Relaxed structures: In2NP

In In2NP, one N atom in 6 (site 2 of 2) was replaced by O, S or Sb. All runs used one cell of 24 atoms, in which the atoms and the lattice relaxed.

In2NP (Pmm2), relaxed in r2SCAN+SOC:
{"group": "Pmm2", "cell": {"a": 3.833, "b": 11.807, "c": 5.319}, "sites": [["In", "1b", 0, 0.5, 0.0343], ["In", "1c", 0.5, 0, 0.4565], ["In", "2g", 0, 0.1983, 0.9537], ["In", "2h", 0.5, 0.3616, 0.536], ["N", "1d", 0.5, 0.5, 0.261], ["N", "2g", 0, 0.3601, 0.7558], ["P", "1a", 0, 0, 0.7538], ["P", "2h", 0.5, 0.1905, 0.2517]]}

In2NP (Pmm2), relaxed in HSE06:
{"group": "Pmm2", "cell": {"a": 3.824, "b": 11.789, "c": 5.313}, "sites": [["In", "1b", 0, 0.5, 0.0333], ["In", "1c", 0.5, 0, 0.4568], ["In", "2g", 0, 0.1984, 0.9537], ["In", "2h", 0.5, 0.3615, 0.5355], ["N", "1d", 0.5, 0.5, 0.2614], ["N", "2g", 0, 0.3599, 0.7559], ["P", "1a", 0, 0, 0.7544], ["P", "2h", 0.5, 0.1904, 0.2519]]}

In2NP (Pmm2), relaxed in HISS+SOC:
{"group": "Pmm2", "cell": {"a": 3.83, "b": 11.68, "c": 5.224}, "sites": [["In", "1b", 0, 0.5, 0.0338], ["In", "1c", 0.5, 0, 0.46], ["In", "2g", 0, 0.1971, 0.9567], ["In", "2h", 0.5, 0.3603, 0.5351], ["N", "1d", 0.5, 0.5, 0.2613], ["N", "2g", 0, 0.3599, 0.7558], ["P", "1a", 0, 0, 0.7504], ["P", "2h", 0.5, 0.1907, 0.2496]]}

O substituting for N (site 2 of 2) in In2NP (Pmm2), 1 in 6, relaxed in r2SCAN:
{"group": "Amm2", "cell": {"a": 11.737, "b": 7.753, "c": 10.718}, "sites": [["In", "2a", 0, 0, 0.0202], ["In", "2a", 0, 0, 0.5207], ["In", "4c", 0.3592, 0, 0.978], ["In", "4c", 0.3611, 0, 0.4809], ["In", "4e", 0.5, 0.2399, 0.7374], ["In", "8f", 0.1969, 0.2493, 0.7715], ["N", "2b", 0.5, 0, 0.6188], ["N", "8f", 0.3592, 0.2499, 0.3726], ["O", "2b", 0.5, 0, 0.1186], ["P", "4c", 0.1904, 0, 0.6249], ["P", "4c", 0.1917, 0, 0.1261], ["P", "4d", 0, 0.2498, 0.3752]]}

O substituting for N (site 2 of 2) in In2NP (Pmm2), 1 in 6, relaxed in PBEsol:
{"group": "Amm2", "cell": {"a": 11.698, "b": 7.716, "c": 10.674}, "sites": [["In", "2a", 0, 0, 0.0203], ["In", "2a", 0, 0, 0.5208], ["In", "4c", 0.359, 0, 0.978], ["In", "4c", 0.361, 0, 0.4809], ["In", "4e", 0.5, 0.2401, 0.7372], ["In", "8f", 0.1969, 0.2492, 0.7717], ["N", "2b", 0.5, 0, 0.619], ["N", "8f", 0.3593, 0.2498, 0.3727], ["O", "2b", 0.5, 0, 0.1197], ["P", "4c", 0.1903, 0, 0.6246], ["P", "4c", 0.1914, 0, 0.1259], ["P", "4d", 0, 0.2497, 0.3747]]}

O substituting for N (site 2 of 2) in In2NP (Pmm2), 1 in 6, relaxed in r2SCAN+SOC:
{"group": "Amm2", "cell": {"a": 11.734, "b": 7.753, "c": 10.712}, "sites": [["In", "2a", 0, 0, 0.0202], ["In", "2a", 0, 0, 0.5207], ["In", "4c", 0.3592, 0, 0.978], ["In", "4c", 0.3611, 0, 0.4809], ["In", "4e", 0.5, 0.2399, 0.7375], ["In", "8f", 0.1969, 0.2493, 0.7715], ["N", "2b", 0.5, 0, 0.6189], ["N", "8f", 0.3592, 0.2499, 0.3726], ["O", "2b", 0.5, 0, 0.1186], ["P", "4c", 0.1904, 0, 0.6249], ["P", "4c", 0.1917, 0, 0.1261], ["P", "4d", 0, 0.2498, 0.3752]]}

S substituting for N (site 2 of 2) in In2NP (Pmm2), 1 in 6, relaxed in r2SCAN:
{"group": "Amm2", "cell": {"a": 11.782, "b": 7.859, "c": 10.955}, "sites": [["In", "2a", 0, 0, 0.0149], ["In", "2a", 0, 0, 0.517], ["In", "4c", 0.3389, 0, 0.9687], ["In", "4c", 0.3607, 0, 0.4819], ["In", "4e", 0.5, 0.2152, 0.7528], ["In", "8f", 0.1945, 0.2498, 0.2671], ["N", "2b", 0.5, 0, 0.6204], ["N", "8f", 0.3529, 0.2486, 0.8736], ["P", "4c", 0.1849, 0, 0.1265], ["P", "4c", 0.1894, 0, 0.6244], ["P", "4d", 0, 0.2492, 0.3747], ["S", "2b", 0.5, 0, 0.127]]}

S substituting for N (site 2 of 2) in In2NP (Pmm2), 1 in 6, relaxed in PBEsol:
{"group": "Amm2", "cell": {"a": 11.751, "b": 7.825, "c": 10.892}, "sites": [["In", "2a", 0, 0, 0.0148], ["In", "2a", 0, 0, 0.5174], ["In", "4c", 0.3388, 0, 0.9686], ["In", "4c", 0.3603, 0, 0.4818], ["In", "4e", 0.5, 0.2157, 0.7522], ["In", "8f", 0.1947, 0.2498, 0.2676], ["N", "2b", 0.5, 0, 0.6201], ["N", "8f", 0.3534, 0.2492, 0.8737], ["P", "4c", 0.1847, 0, 0.1266], ["P", "4c", 0.1894, 0, 0.6244], ["P", "4d", 0, 0.2489, 0.3743], ["S", "2b", 0.5, 0, 0.1269]]}

S substituting for N (site 2 of 2) in In2NP (Pmm2), 1 in 6, relaxed in r2SCAN+SOC:
{"group": "Amm2", "cell": {"a": 11.779, "b": 7.857, "c": 10.95}, "sites": [["In", "2a", 0, 0, 0.0149], ["In", "2a", 0, 0, 0.5169], ["In", "4c", 0.3389, 0, 0.9687], ["In", "4c", 0.3608, 0, 0.4819], ["In", "4e", 0.5, 0.2152, 0.7529], ["In", "8f", 0.1945, 0.2499, 0.267], ["N", "2b", 0.5, 0, 0.6205], ["N", "8f", 0.3529, 0.2486, 0.8736], ["P", "4c", 0.1849, 0, 0.1266], ["P", "4c", 0.1894, 0, 0.6243], ["P", "4d", 0, 0.2493, 0.3747], ["S", "2b", 0.5, 0, 0.1271]]}

Sb substituting for N (site 2 of 2) in In2NP (Pmm2), 1 in 6, relaxed in r2SCAN:
{"group": "Amm2", "cell": {"a": 11.959, "b": 7.907, "c": 10.995}, "sites": [["In", "2a", 0, 0, 0.0107], ["In", "2a", 0, 0, 0.5155], ["In", "4c", 0.3286, 0, 0.9682], ["In", "4c", 0.3589, 0, 0.4859], ["In", "4e", 0.5, 0.2124, 0.7585], ["In", "8f", 0.1944, 0.2464, 0.2652], ["N", "2b", 0.5, 0, 0.6216], ["N", "8f", 0.3479, 0.2482, 0.8739], ["P", "4c", 0.1772, 0, 0.1247], ["P", "4c", 0.1878, 0, 0.6253], ["P", "4d", 0, 0.2484, 0.3723], ["Sb", "2b", 0.5, 0, 0.1265]]}

Sb substituting for N (site 2 of 2) in In2NP (Pmm2), 1 in 6, relaxed in PBEsol:
{"group": "Amm2", "cell": {"a": 11.914, "b": 7.876, "c": 10.937}, "sites": [["In", "2a", 0, 0, 0.0102], ["In", "2a", 0, 0, 0.5158], ["In", "4c", 0.3284, 0, 0.9681], ["In", "4c", 0.3589, 0, 0.4856], ["In", "4e", 0.5, 0.2118, 0.7586], ["In", "8f", 0.1946, 0.2463, 0.2653], ["N", "2b", 0.5, 0, 0.6217], ["N", "8f", 0.3481, 0.2487, 0.8742], ["P", "4c", 0.177, 0, 0.1245], ["P", "4c", 0.1877, 0, 0.6253], ["P", "4d", 0, 0.2479, 0.3717], ["Sb", "2b", 0.5, 0, 0.127]]}

Sb substituting for N (site 2 of 2) in In2NP (Pmm2), 1 in 6, relaxed in r2SCAN+SOC:
{"group": "Amm2", "cell": {"a": 11.953, "b": 7.906, "c": 10.992}, "sites": [["In", "2a", 0, 0, 0.0107], ["In", "2a", 0, 0, 0.5154], ["In", "4c", 0.3286, 0, 0.9681], ["In", "4c", 0.3588, 0, 0.4859], ["In", "4e", 0.5, 0.2124, 0.7585], ["In", "8f", 0.1943, 0.2464, 0.2651], ["N", "2b", 0.5, 0, 0.6216], ["N", "8f", 0.3479, 0.2482, 0.8739], ["P", "4c", 0.1772, 0, 0.1247], ["P", "4c", 0.1877, 0, 0.6253], ["P", "4d", 0, 0.2484, 0.3723], ["Sb", "2b", 0.5, 0, 0.1265]]}

Sb substituting for N (site 2 of 2) in In2NP (Pmm2), 1 in 6, relaxed in HSE06:
{"group": "Amm2", "cell": {"a": 11.948, "b": 7.886, "c": 10.975}, "sites": [["In", "2a", 0, 0, 0.0112], ["In", "2a", 0, 0, 0.5154], ["In", "4c", 0.3288, 0, 0.9684], ["In", "4c", 0.3588, 0, 0.4864], ["In", "4e", 0.5, 0.2129, 0.7588], ["In", "8f", 0.1947, 0.2462, 0.2653], ["N", "2b", 0.5, 0, 0.6218], ["N", "8f", 0.3478, 0.2482, 0.8737], ["P", "4c", 0.1772, 0, 0.1243], ["P", "4c", 0.1875, 0, 0.6251], ["P", "4d", 0, 0.2485, 0.3718], ["Sb", "2b", 0.5, 0, 0.1262]]}

Sb substituting for N (site 2 of 2) in In2NP (Pmm2), 1 in 6, relaxed in HISS+SOC:
{"group": "Amm2", "cell": {"a": 11.851, "b": 7.838, "c": 10.883}, "sites": [["In", "2a", 0, 0, 0.0108], ["In", "2a", 0, 0, 0.5154], ["In", "4c", 0.3288, 0, 0.9683], ["In", "4c", 0.3584, 0, 0.4864], ["In", "4e", 0.5, 0.2136, 0.7587], ["In", "8f", 0.1942, 0.246, 0.265], ["N", "2b", 0.5, 0, 0.622], ["N", "8f", 0.3478, 0.2483, 0.8735], ["P", "4c", 0.1774, 0, 0.1243], ["P", "4c", 0.1877, 0, 0.6255], ["P", "4d", 0, 0.2483, 0.3725], ["Sb", "2b", 0.5, 0, 0.126]]}
